Crystal record: MnPtNi2 (Pmm2)

The starting structure is that of MnNi3 (Pm-3m), with 1/3 of the Ni replaced by Pt in one ordered arrangement.

How was it computed?
Our DFT code relaxed the cell in PBE, with our DFT code's soft PAW datasets, plane waves to 420 eV, Gaussian smearing of 0.1 eV. That geometry also served for PW91 (VASP). A copy was also relaxed with the machine-learned potential SevenNet-0.

Computing times, on virtual CPUs of a shared Intel Xeon (Granite Rapids) server
Method | k-points | One run
PBE (our DFT code) | 9×9×5 | 1.8 min on 6 CPUs
PW91 (VASP) | 9×9×5 | not given
SevenNet-0 | n/a | under 1 s on 1 CPU
One run is the wall time to compute the 8-atom cell from scratch, at fixed geometry with those k-points, plus any analysis of its bands, orbitals and charges, which differs between methods.

The formation energy's elemental references include antiferromagnetic fcc Mn. Bulk MnPtNi2 was computed with parallel spins. At its relaxed geometry under PBE, one antiparallel start ends within 15 meV per magnetic atom, so the true order is left open. The k-mesh alone can make changes of about 3% in the density of states, so its trend here is hardly resolved.

Where are the atoms?
The crystal is orthorhombic (Pmm2). Its primitive cell in extended XYZ format, in Å:
8
Lattice="0 -3.6808 0 0 0 3.7388 -7.3852 0 0" pbc="T T T"
Mn -7.317 0 0
Mn -3.764 0 0
Ni -1.916 0 1.869
Ni -5.463 0 1.869
Ni -3.756 -1.84 1.869
Ni -5.469 -1.84 0
Pt -7.309 -1.84 1.869
Pt -1.933 -1.84 0

What is known of its stability?
At 0 K, SevenNet-0 finds no imaginary vibration in a supercell of 32 atoms.

What does the calculation predict?
Method | Formation energy (eV/atom) | Spin moment per atom (μB) | Volume per atom (Å³) | Bulk modulus (GPa)
PBE | −0.216 | 1.22 | 12.70 | n/a
SevenNet-0 | −0.168 | n/a | 12.57 | 170
PW91 | n/a | 1.19 | n/a | n/a

It has no band gap in PBE, and the states at the Fermi level are mainly Ni d and Pt d.